Relaxed structures from a DFT study of interstitial Si in BN (P63/mmc)

They can include metastable forms and reference structures, such as a clean host or a free molecule. Learned potentials proposed many of the starting structures, and made any amorphous part.

A periodic cell (B48N48Si, charge -4), relaxed in r2SCAN+rVV10:
97
Lattice="3.7508 -6.4965 6.5286 -7.5016 0 6.5286 -5.001 -8.662 0" pbc="T T T"
B -2.499 -7.218 1.662
N -4.988 -5.76 1.748
N -2.487 -5.767 1.669
B -3.737 -5.045 1.706
B -1.228 -5.035 1.686
N -3.738 -3.609 1.737
B -1.238 -0.713 1.661
N -3.746 -7.933 1.792
N -1.235 -3.595 1.793
B 0.031 -2.864 1.849
B -3.744 -9.394 1.858
B -5.009 -7.207 1.887
B -2.495 -2.865 1.879
N -6.241 -7.885 2.079
N -2.523 -1.46 2.077
N 0.054 -1.457 2.071
N -0.029 -7.189 4.571
N 1.223 -5.02 4.589
B -0.005 -5.757 4.661
B -3.748 -12.284 4.775
N -2.488 -11.543 4.807
N -1.234 -9.374 4.797
B -1.225 -7.914 4.756
N -1.263 -5.031 4.848
B -6.263 -3.598 4.767
B -5.005 -1.413 4.789
N -4.997 -11.539 4.94
B -2.473 -10.105 4.882
N -8.737 -9.37 4.949
B -8.736 -7.93 4.935
N -2.496 -7.205 4.91
B -7.488 -5.773 4.91
B -2.497 -5.762 4.919
N -6.238 -5.053 4.903
B -3.757 -3.589 4.947
B -1.247 -3.595 4.934
N -4.996 -2.874 4.853
B -7.492 -10.09 4.985
B -4.986 -10.099 4.984
N -3.731 -9.378 4.989
B -6.235 -7.935 5.041
B -3.734 -7.934 5.004
N -7.484 -7.214 5.017
N -4.985 -7.211 5.043
B -4.995 -5.769 4.99
N -3.749 -5.039 4.967
N -2.499 -2.875 4.994
N -6.236 -9.376 5.051
Si 2.506 -7.211 6.2
N -6.236 -12.266 8.13
B -7.491 -11.542 8.083
N -7.494 -10.1 8.069
N -4.99 -10.094 8.149
N -2.481 -10.099 8.125
B -8.744 -9.377 8.117
N -8.752 -7.935 8.106
N -3.737 -3.599 8.078
B -4.988 -11.531 8.168
B -2.487 -11.534 8.215
N -9.988 -10.098 8.203
B -6.244 -9.354 8.165
B -3.735 -9.355 8.184
B -1.234 -9.376 8.195
N -6.258 -7.938 8.248
N -1.233 -7.94 8.205
B -7.48 -7.219 8.184
B -2.498 -7.226 8.214
N -7.489 -5.764 8.183
N -4.986 -5.753 8.248
N -2.483 -5.77 8.168
B -3.752 -5.055 8.174
B -1.23 -5.058 8.19
B -6.219 -5.048 8.214
N -6.234 -3.596 8.194
B -4.988 -2.88 8.157
N -3.74 -12.253 8.255
N -3.726 -7.94 8.25
N 0.021 -5.772 8.312
B -3.722 -13.7 8.403
B 0.02 -7.233 8.381
B -4.989 -7.211 8.756
N -4.988 -7.209 10.352
N -8.708 -13.689 11.095
N -6.238 -9.412 11.075
N -3.731 -9.416 11.099
N -2.452 -7.194 11.119
B -7.478 -14.424 11.176
B -8.731 -12.286 11.23
B -7.464 -10.094 11.219
B -4.985 -10.109 11.154
B -6.158 -7.884 11.24
N -6.22 -13.703 11.344
B -6.233 -12.265 11.317
N -4.979 -11.559 11.321
N -7.48 -11.546 11.273
B -3.823 -7.885 11.251
B -4.99 -5.863 11.252

A periodic cell (B48N48Si, charge -3, net moment 1 μB), relaxed in r2SCAN+rVV10 with forces of up to 0.26 eV/Å left:
97
Lattice="3.7508 -6.4965 6.5286 -7.5016 0 6.5286 -5.001 -8.662 0" pbc="T T T"
B -2.498 -7.216 1.666
N -2.488 -5.766 1.681
B -3.738 -5.044 1.725
B -1.231 -5.036 1.695
B -1.236 -0.715 1.674
B -3.74 -9.392 1.844
N -3.744 -7.934 1.788
N -4.987 -5.763 1.768
N -3.738 -3.606 1.765
N -1.236 -3.594 1.797
B 0.03 -2.868 1.843
B -5.005 -7.209 1.89
B -2.494 -2.865 1.89
N 0.053 -1.456 2.039
N -6.238 -7.897 2.079
N -2.516 -1.455 2.084
N -0.013 -7.198 4.594
N 1.241 -5.033 4.62
B 0.004 -5.764 4.683
B -3.739 -12.284 4.786
N -2.486 -11.543 4.8
N -1.236 -9.377 4.788
B -1.223 -7.922 4.764
B -6.261 -3.589 4.813
B -5.01 -1.42 4.825
N -4.992 -11.545 4.936
B -2.478 -10.103 4.873
B -8.737 -7.931 4.938
N -2.489 -7.206 4.909
B -7.488 -5.769 4.921
B -2.492 -5.764 4.92
N -6.242 -5.04 4.927
N -1.252 -5.037 4.851
B -1.243 -3.599 4.933
N -4.998 -2.872 4.88
B -7.493 -10.092 4.988
B -4.986 -10.102 4.98
N -8.748 -9.373 4.961
N -6.238 -9.377 5.044
N -3.734 -9.377 4.98
B -6.235 -7.934 5.037
B -3.733 -7.932 4.995
N -7.487 -7.211 5.015
N -4.985 -7.209 5.034
B -4.995 -5.766 4.997
N -3.747 -5.04 4.97
B -3.751 -3.593 4.956
N -2.497 -2.876 4.992
Si 2.414 -7.163 6.212
N -6.233 -12.268 8.128
B -7.487 -11.543 8.078
N -7.493 -10.101 8.062
N -4.988 -10.095 8.144
N -2.482 -10.101 8.144
B -8.741 -9.376 8.116
B -6.243 -9.357 8.149
N -8.75 -7.933 8.106
N -3.736 -3.599 8.071
B -4.985 -11.533 8.171
B -2.486 -11.537 8.233
N -9.986 -10.098 8.199
B -3.734 -9.358 8.169
B -1.235 -9.377 8.219
N -6.256 -7.939 8.226
N -3.727 -7.939 8.23
N -1.232 -7.938 8.229
B -7.481 -7.217 8.174
B -2.496 -7.225 8.2
N -7.491 -5.763 8.186
N -4.985 -5.753 8.228
N -2.481 -5.771 8.163
B -3.75 -5.053 8.159
B -1.228 -5.058 8.188
B -6.221 -5.049 8.205
N -6.234 -3.598 8.197
B -4.987 -2.881 8.155
N -3.739 -12.256 8.272
N 0.024 -5.772 8.319
B -3.719 -13.702 8.414
B 0.02 -7.231 8.398
B -4.991 -7.209 8.707
N -4.986 -7.211 10.33
N -8.707 -13.687 11.073
N -6.241 -9.414 11.055
N -3.746 -9.39 11.149
B -3.8 -7.893 11.091
B -7.48 -14.411 11.181
B -8.732 -12.279 11.219
B -7.472 -10.097 11.207
B -4.999 -10.112 11.167
B -6.157 -7.909 11.216
N -2.477 -7.193 11.157
B -4.963 -5.857 11.225
N -6.222 -13.704 11.343
B -6.236 -12.264 11.313
N -4.981 -11.555 11.326
N -7.482 -11.545 11.261

A periodic cell (B48N48Si, charge -1, net moment 1 μB), relaxed in r2SCAN+rVV10 with forces of up to 0.15 eV/Å left:
97
Lattice="3.7508 -6.4965 6.5286 -7.5016 0 6.5286 -5.001 -8.662 0" pbc="T T T"
B -5.004 -7.225 1.113
N -3.74 -7.954 1.162
N -2.505 -5.785 1.44
B -3.754 -5.062 1.366
N -0.001 -1.447 1.431
B -1.252 -0.726 1.357
N -3.748 -3.623 1.525
N -2.495 -1.451 1.514
B -1.255 -5.066 1.583
N -1.249 -3.619 1.585
B -2.497 -2.897 1.555
B 0 -2.889 1.576
Si -5.051 -7.162 3.587
N -2.504 -11.529 4.839
N 1.246 -5.034 4.807
B -3.753 -12.253 4.874
N -1.253 -9.364 4.941
N 0.002 -7.199 4.912
B -0.001 -5.755 4.911
B -4.995 -1.431 4.909
N -4.997 -11.542 4.999
B -2.508 -10.089 4.984
N -8.752 -9.367 4.973
B -8.749 -7.915 4.981
B -1.251 -7.916 5.025
N -1.239 -5.033 5.03
B -6.257 -3.599 5.02
B -1.25 -3.591 5.03
N -5.001 -2.869 4.995
B -7.495 -10.093 5.091
B -5.01 -10.104 5.149
B -6.239 -7.942 5.072
N -7.532 -7.195 5.147
B -7.508 -5.755 5.09
B -4.978 -5.759 5.09
B -3.745 -3.597 5.107
N -2.497 -2.873 5.071
N -6.258 -9.409 5.235
N -3.746 -9.392 5.192
N -2.475 -7.193 5.226
B -2.489 -5.744 5.183
N -6.272 -5.015 5.167
B -3.737 -7.931 5.259
N -3.716 -5.01 5.259
N -5.002 -7.205 5.552
N -2.517 -14.452 7.652
N -1.252 -12.261 7.66
B -3.75 -13.727 7.899
B -2.495 -11.557 7.916
B -11.251 -9.387 7.917
B -10.005 -7.231 7.927
N -3.747 -12.282 7.984
N -10.011 -10.109 8.106
N -2.495 -10.124 8.12
B -1.246 -9.399 8.13
N -8.763 -7.947 8.127
B 0.005 -7.228 8.111
N 0.007 -5.784 8.079
N -6.248 -12.282 8.206
B -7.502 -11.556 8.237
B -4.995 -11.562 8.155
N -7.508 -10.113 8.243
N -4.998 -10.12 8.24
B -8.758 -9.389 8.161
B -3.745 -9.399 8.225
N -1.241 -7.955 8.202
B -7.507 -7.229 8.207
N -7.507 -5.783 8.207
B -6.252 -5.061 8.23
B -1.244 -5.064 8.189
N -6.255 -3.613 8.195
B -5.004 -2.891 8.191
B -6.253 -9.393 8.253
N -6.257 -7.951 8.288
N -3.745 -7.955 8.291
B -5.002 -7.23 8.276
B -2.495 -7.232 8.253
N -5.001 -5.783 8.29
N -2.495 -5.786 8.26
B -3.751 -5.062 8.261
N -3.753 -3.614 8.252
B -7.499 -14.42 11.312
N -8.754 -13.697 11.271
B -8.756 -12.251 11.311
N -7.505 -11.528 11.324
N -5.002 -7.199 11.313
N -2.5 -7.203 11.336
B -5.006 -5.755 11.296
N -6.255 -13.694 11.367
B -6.252 -12.251 11.379
B -7.507 -10.085 11.383
B -5.004 -10.087 11.425
N -6.255 -9.362 11.382
N -3.756 -9.362 11.436
B -6.253 -7.92 11.369
B -3.751 -7.924 11.35
N -5.008 -11.527 11.474

A periodic cell (B48N48Si, charge +1, net moment 1 μB), relaxed in r2SCAN+rVV10:
97
Lattice="3.7508 -6.4965 6.5286 -7.5016 0 6.5286 -5.001 -8.662 0" pbc="T T T"
B -5.001 -7.151 1.145
N 0.002 -1.483 1.158
B -1.253 -0.76 1.249
N -3.765 -7.947 1.28
B -3.75 -5.035 1.419
B -2.49 -7.211 1.474
N -2.51 -5.778 1.5
N -3.747 -3.603 1.538
N -1.25 -3.617 1.497
B -2.496 -2.891 1.496
B -1.251 -5.057 1.579
Si -5.038 -8.118 3.092
B -3.754 -12.239 4.926
N -2.505 -11.514 4.902
N -0.005 -7.19 4.9
B -0.005 -5.746 4.907
N 1.247 -5.021 4.855
B -6.249 -3.588 4.913
N -4.999 -2.864 4.915
B -4.996 -1.42 4.879
N -5.001 -11.516 5.048
B -2.498 -10.078 5.048
N -8.746 -9.358 4.98
N -1.253 -9.355 4.973
B -8.748 -7.916 4.987
B -1.25 -7.912 5.015
B -7.5 -5.747 5.028
N -1.255 -5.024 4.979
B -3.752 -3.583 4.999
B -1.252 -3.58 5.015
N -2.501 -2.858 5.025
B -7.505 -10.081 5.103
N -7.499 -7.193 5.143
B -2.501 -5.744 5.09
N -6.246 -5.032 5.05
N -3.754 -5.028 5.101
B -5.001 -10.089 5.245
N -2.5 -7.191 5.174
B -5.002 -5.74 5.222
N -6.257 -9.359 5.319
N -3.745 -9.357 5.283
B -6.269 -7.908 5.382
B -3.734 -7.908 5.383
N -5.002 -7.182 5.486
N -2.49 -14.44 7.792
N -1.254 -12.224 7.764
B -11.247 -9.426 7.805
B -7.499 -2.91 7.935
B -3.766 -13.7 7.989
B -2.5 -11.527 8.003
N -10.007 -10.11 8.028
N 1.255 -7.941 7.971
N -3.743 -12.269 8.079
B -1.245 -9.378 8.15
B 0.005 -7.217 8.098
N 0.01 -5.771 8.11
N -6.253 -3.616 8.094
B -5.002 -2.896 8.117
N -6.248 -12.269 8.236
B -7.504 -11.548 8.245
B -5 -11.546 8.215
N -2.497 -10.1 8.175
B -8.758 -9.387 8.158
N -8.767 -7.94 8.159
N -1.24 -7.936 8.205
N -7.508 -5.777 8.215
B -6.253 -5.055 8.22
B -1.248 -5.048 8.209
N -3.754 -3.608 8.224
N -7.51 -10.103 8.26
N -5 -10.106 8.291
B -6.255 -9.384 8.307
B -3.748 -9.382 8.28
N -6.258 -7.939 8.325
N -3.746 -7.939 8.322
B -7.508 -7.218 8.253
B -5.001 -7.217 8.329
B -2.494 -7.215 8.274
N -5.003 -5.773 8.305
N -2.496 -5.772 8.266
B -3.751 -5.052 8.27
B -7.497 -14.412 11.327
N -8.751 -13.685 11.323
B -3.749 -7.918 11.326
N -5.003 -7.191 11.327
N -2.495 -7.194 11.334
B -5.004 -5.746 11.324
N -6.244 -13.691 11.39
B -8.753 -12.238 11.355
B -6.248 -12.246 11.381
N -7.499 -11.522 11.359
N -4.995 -11.528 11.418
B -7.503 -10.078 11.401
B -4.998 -10.083 11.372
N -6.251 -9.359 11.371
N -3.746 -9.364 11.352
B -6.255 -7.915 11.366

A periodic cell (B48N48Si, charge +1, net moment 1 μB), relaxed in r2SCAN+rVV10 with forces of up to 0.13 eV/Å left:
97
Lattice="3.7508 -6.4965 6.5286 -7.5016 0 6.5286 -5.001 -8.662 0" pbc="T T T"
N -6.262 -7.929 1.505
B -5.008 -7.209 1.525
N -2.51 -1.436 1.533
N -0.005 -1.443 1.518
B -1.258 -0.717 1.507
B -3.759 -9.38 1.566
N -3.756 -7.935 1.552
B -2.51 -7.215 1.643
N -5.011 -5.763 1.565
N -2.505 -5.773 1.616
B -3.757 -5.046 1.592
B -1.258 -5.048 1.644
N -3.759 -3.602 1.612
N -1.258 -3.608 1.581
B -2.508 -2.881 1.57
B -0.006 -2.888 1.575
N -6.258 -9.379 4.343
B -6.264 -7.918 4.409
B -5 -10.107 4.499
N -5.001 -7.195 4.474
B -7.507 -10.097 4.6
N -3.753 -9.37 4.624
B -3.742 -7.92 4.604
N -7.499 -7.205 4.642
N -5 -11.532 4.701
B -5.001 -5.753 4.697
N -2.498 -2.87 4.731
B -2.502 -10.092 4.836
N -8.743 -9.37 4.76
B -8.752 -7.928 4.775
N -2.507 -7.205 4.801
B -7.499 -5.761 4.809
B -2.502 -5.759 4.823
N -6.248 -5.042 4.82
N -3.753 -5.039 4.792
B -3.749 -3.593 4.822
B -1.25 -3.596 4.761
B -3.751 -12.254 4.851
N -2.501 -11.531 4.898
B -1.256 -7.925 4.927
B -0.002 -5.755 4.941
N -1.253 -5.036 4.867
N 1.249 -5.032 4.949
B -6.243 -3.597 4.933
N -4.995 -2.872 4.9
B -4.994 -1.428 4.905
N -1.259 -9.368 4.959
N -0.005 -7.201 4.992
Si -5.601 -8.615 6.745
B -3.762 -13.704 8.092
B -0.006 -7.209 8.138
N -0.01 -5.762 8.133
N -3.763 -12.254 8.168
B -2.506 -11.539 8.184
N -10.013 -10.105 8.202
B -1.249 -9.373 8.244
B -1.256 -5.043 8.235
N -6.257 -3.614 8.178
B -5.011 -2.887 8.223
N -6.261 -12.254 8.295
B -5.008 -11.552 8.307
N -2.504 -10.097 8.326
N -8.759 -7.941 8.324
N -1.252 -7.931 8.263
N -7.509 -5.781 8.285
N -2.501 -5.767 8.331
B -6.257 -5.05 8.293
B -3.752 -5.048 8.342
N -3.761 -3.609 8.295
B -7.521 -11.553 8.386
B -8.778 -9.388 8.371
B -7.534 -7.204 8.428
B -2.485 -7.206 8.426
N -5.005 -5.768 8.413
N -5.006 -10.085 8.505
B -3.717 -9.37 8.546
N -7.543 -10.119 8.567
N -6.254 -7.941 8.619
B -4.969 -7.191 8.589
B -6.303 -9.421 8.667
N -3.717 -7.929 8.682
B -7.496 -14.422 11.511
N -8.749 -13.7 11.523
N -6.241 -13.702 11.454
B -8.75 -12.256 11.503
B -6.247 -12.259 11.495
N -7.498 -11.535 11.535
N -4.993 -11.539 11.479
B -7.506 -10.092 11.546
N -3.743 -9.374 11.543
N -2.491 -7.203 11.532
B -5.001 -5.757 11.533
B -4.996 -10.095 11.552
N -6.25 -9.37 11.569
B -6.253 -7.923 11.573
B -3.743 -7.926 11.56
N -4.999 -7.203 11.568

A periodic cell (B48N48Si, charge +1, net moment 1 μB), relaxed in r2SCAN+rVV10:
97
Lattice="3.7508 -6.4965 6.5286 -7.5016 0 6.5286 -5.001 -8.662 0" pbc="T T T"
B -5.022 -7.241 1.053
N -3.756 -7.951 1.236
B -1.26 -0.738 1.336
N -2.498 -5.783 1.433
B -3.742 -5.057 1.374
N -0.005 -1.451 1.432
N -3.752 -3.627 1.524
B -2.5 -2.898 1.546
N -2.501 -1.454 1.498
B -1.249 -5.06 1.586
N -1.252 -3.618 1.584
B -0.002 -2.895 1.58
Si -4.804 -7.035 3.38
B -3.76 -12.253 4.846
N -2.509 -11.527 4.826
N 1.242 -5.034 4.804
N -5.007 -11.526 4.935
B -2.499 -10.09 4.949
N -1.255 -9.365 4.941
N -0.003 -7.2 4.915
B -0.005 -5.756 4.909
B -5.005 -1.43 4.91
B -7.51 -10.091 5.029
N -8.757 -9.37 4.959
B -8.761 -7.928 4.96
B -1.24 -7.925 5.042
N -1.256 -5.036 5.023
B -6.253 -3.59 4.998
B -1.255 -3.591 4.992
N -5.003 -2.876 5
N -2.504 -2.871 5.029
B -5.011 -10.093 5.065
N -6.258 -9.373 5.134
N -3.752 -9.359 5.112
N -7.515 -7.205 5.12
B -7.513 -5.765 5.063
N -6.247 -5.043 5.145
B -3.751 -3.585 5.111
B -6.28 -7.938 5.234
B -2.487 -5.75 5.229
N -2.48 -7.202 5.282
N -3.741 -5.022 5.321
B -3.709 -7.944 5.37
B -4.998 -5.716 5.393
N -5 -7.204 5.452
N -2.525 -14.459 7.639
N -1.256 -12.283 7.736
B -3.763 -13.73 7.882
B -2.515 -11.553 7.922
B -11.255 -9.406 7.933
B -9.993 -7.223 7.943
N -3.753 -12.286 7.974
B -5.002 -11.561 8.143
N -10.011 -10.109 8.112
N -2.499 -10.125 8.111
B -1.248 -9.397 8.125
N -8.763 -7.945 8.134
B 0.001 -7.23 8.101
N 0.002 -5.786 8.073
N -6.25 -12.281 8.202
B -7.502 -11.557 8.24
N -7.508 -10.112 8.236
N -5 -10.119 8.224
B -8.756 -9.391 8.164
B -3.749 -9.399 8.225
N -1.246 -7.956 8.202
B -7.507 -7.226 8.232
N -7.507 -5.783 8.224
B -1.246 -5.063 8.195
N -6.256 -3.614 8.207
B -5.004 -2.893 8.204
B -6.254 -9.395 8.262
N -3.749 -7.955 8.291
N -6.256 -7.95 8.295
B -5.003 -7.229 8.317
B -2.495 -7.231 8.27
N -5.003 -5.782 8.308
N -2.497 -5.786 8.281
B -6.255 -5.058 8.266
B -3.748 -5.059 8.297
N -3.753 -3.614 8.265
B -7.505 -14.425 11.32
N -8.757 -13.697 11.296
B -8.756 -12.251 11.31
N -7.503 -11.534 11.334
B -3.755 -7.93 11.347
N -5.006 -7.207 11.315
B -5.009 -5.762 11.303
N -6.254 -13.702 11.372
B -6.252 -12.259 11.371
N -4.997 -11.54 11.437
B -7.504 -10.09 11.382
B -5.002 -10.095 11.399
N -6.253 -9.372 11.374
N -3.749 -9.376 11.405
B -6.256 -7.928 11.368
N -2.503 -7.208 11.353

A periodic cell (B48N48Si, net moment 2 μB), relaxed in r2SCAN+rVV10 with forces of up to 0.13 eV/Å left:
97
Lattice="3.7508 -6.4965 6.5286 -7.5016 0 6.5286 -5.001 -8.662 0" pbc="T T T"
B -3.765 -9.366 1.488
N -6.273 -7.917 1.512
N -3.768 -7.921 1.456
B -5.021 -7.194 1.487
B -2.514 -7.199 1.498
N -2.515 -5.755 1.513
N -5.019 -5.75 1.53
B -3.766 -5.031 1.548
N -0.018 -1.421 1.509
B -1.27 -0.699 1.528
B -1.266 -5.031 1.587
N -3.769 -3.588 1.633
N -1.266 -3.587 1.583
B -2.518 -2.866 1.601
B -0.017 -2.864 1.577
N -2.517 -1.423 1.604
B -3.754 -7.952 4.309
N -3.755 -9.409 4.386
N -5.018 -7.22 4.356
N -2.492 -7.222 4.394
B -5.009 -10.118 4.592
B -2.509 -10.115 4.637
B -6.259 -7.944 4.586
B -5.01 -5.785 4.6
B -2.502 -5.782 4.603
N -6.256 -9.388 4.653
N -1.261 -9.389 4.735
B -1.257 -7.945 4.663
N -3.757 -5.065 4.661
N -5.007 -11.553 4.778
N -2.513 -11.55 4.828
B -7.503 -10.112 4.814
N -7.501 -7.229 4.789
N -6.249 -5.069 4.816
N -1.262 -5.062 4.792
B -3.757 -3.624 4.824
B -1.258 -3.616 4.811
N -2.507 -2.895 4.832
B -3.761 -12.279 4.855
N -8.752 -9.393 4.914
B -8.752 -7.949 4.901
N -0.019 -7.228 4.885
B -7.503 -5.787 4.856
B -0.013 -5.784 4.883
B -6.254 -3.627 4.936
N -5.003 -2.903 4.934
N 1.235 -5.058 4.961
B -5.003 -1.456 4.972
Si -3.811 -7.852 6.786
B -3.773 -13.693 8.134
N -10.014 -10.088 8.057
B -8.766 -9.363 8.118
N -8.764 -7.92 8.091
N -3.769 -12.249 8.196
B -2.514 -11.53 8.209
N -7.519 -10.085 8.236
N -7.52 -5.753 8.227
N -0.021 -5.756 8.228
N -6.27 -3.585 8.191
B -5.018 -2.866 8.174
N -6.27 -12.249 8.288
B -7.519 -11.528 8.266
B -5.02 -11.532 8.313
B -1.257 -9.367 8.342
B -7.525 -7.199 8.269
B -0.011 -7.2 8.261
B -6.273 -5.023 8.325
B -1.267 -5.027 8.343
N -3.77 -3.586 8.282
N -2.502 -10.098 8.399
B -6.28 -9.369 8.417
N -1.247 -7.924 8.44
N -5.032 -10.1 8.477
B -3.768 -9.393 8.487
N -6.296 -7.924 8.493
B -2.493 -7.18 8.518
N -5.031 -5.726 8.54
N -2.512 -5.732 8.524
B -3.77 -5.016 8.469
B -5.053 -7.177 8.558
N -3.769 -7.923 8.762
B -7.515 -10.112 11.429
B -7.508 -14.444 11.535
N -8.761 -13.719 11.531
N -6.253 -13.724 11.499
B -8.764 -12.274 11.46
B -6.257 -12.28 11.492
N -7.511 -11.556 11.466
N -5.003 -11.563 11.489
B -5.007 -10.119 11.527
N -6.262 -9.395 11.517
B -6.268 -7.95 11.514
B -5.013 -5.781 11.537
N -3.754 -9.399 11.556
B -3.758 -7.951 11.573
N -5.015 -7.227 11.574
N -2.503 -7.229 11.556

A periodic cell (B48N48Si, charge -1, net moment 1 μB), relaxed in r2SCAN+rVV10 with forces of up to 0.18 eV/Å left:
97
Lattice="3.7508 -6.4965 6.5286 -7.5016 0 6.5286 -5.001 -8.662 0" pbc="T T T"
B -1.243 -0.748 1.349
B -4.991 -7.24 1.375
N -3.746 -7.964 1.545
B -3.755 -5.077 1.538
N -3.747 -3.631 1.529
B -2.5 -2.901 1.505
N 0.005 -1.469 1.515
B -3.747 -9.408 1.594
N -2.502 -5.798 1.641
N -1.249 -3.628 1.61
B 0.004 -2.907 1.616
B -2.501 -7.243 1.656
B -1.252 -5.072 1.679
Si -6.886 -7.654 3.258
B -3.76 -12.27 4.841
N -2.507 -11.544 4.818
N -0.005 -7.219 4.79
B -0.006 -5.772 4.811
N -1.259 -5.052 4.835
N 1.245 -5.05 4.77
N -5.008 -11.552 4.924
B -2.519 -10.099 4.893
N -1.26 -9.383 4.852
B -1.256 -7.938 4.861
B -2.505 -5.773 4.942
B -1.257 -3.611 4.929
N -3.763 -9.383 5.04
N -2.499 -7.217 4.968
N -3.753 -5.053 5.033
B -6.255 -3.622 5.016
B -3.756 -3.612 5.022
N -5.009 -2.891 5.016
N -2.507 -2.894 5.035
B -5 -1.446 5.029
B -5.017 -10.12 5.132
B -6.211 -7.969 5.135
B -3.749 -7.932 5.137
N -6.253 -5.059 5.147
B -7.494 -10.12 5.221
N -8.759 -9.392 5.185
B -8.769 -7.942 5.192
B -7.514 -5.775 5.18
B -4.99 -5.787 5.198
N -6.246 -9.44 5.406
N -7.526 -7.215 5.376
N -4.956 -7.206 5.38
N -0.05 -5.806 7.65
N -2.48 -14.466 7.693
N -3.76 -12.237 7.719
B -0.014 -7.229 7.827
B -3.796 -13.709 7.947
N -1.249 -12.287 7.931
B -2.513 -11.559 7.891
N 1.247 -7.965 7.871
B -1.255 -5.081 7.912
N -6.245 -12.294 8.046
B -4.99 -11.556 7.97
N -2.494 -10.121 8.049
B -1.246 -9.403 8.046
N -1.251 -7.961 8.004
B -3.744 -9.405 8.149
B -2.498 -7.24 8.103
N -2.505 -5.797 8.082
B -7.488 -11.576 8.191
N -10 -10.127 8.233
N -4.995 -10.122 8.168
B -6.242 -9.405 8.242
N -3.743 -7.963 8.221
B -3.747 -5.077 8.199
N -6.249 -3.631 8.226
N -3.745 -3.632 8.222
B -4.996 -2.909 8.235
N -7.496 -10.132 8.273
B -8.745 -9.409 8.269
N -8.752 -7.963 8.276
N -6.247 -7.962 8.3
B -7.497 -7.241 8.283
B -4.995 -7.242 8.252
N -7.502 -5.794 8.272
N -4.998 -5.796 8.27
B -6.249 -5.075 8.265
N -8.758 -13.714 11.335
B -8.76 -12.269 11.347
B -6.256 -7.94 11.329
N -5.001 -7.223 11.326
B -5.009 -5.776 11.32
B -7.509 -14.435 11.44
N -7.508 -11.546 11.381
B -7.509 -10.102 11.368
B -5.006 -10.111 11.444
N -6.254 -9.386 11.368
B -3.75 -7.945 11.399
N -6.264 -13.715 11.546
B -6.261 -12.272 11.485
N -5.01 -11.551 11.545
N -3.753 -9.39 11.454
N -2.501 -7.219 11.451
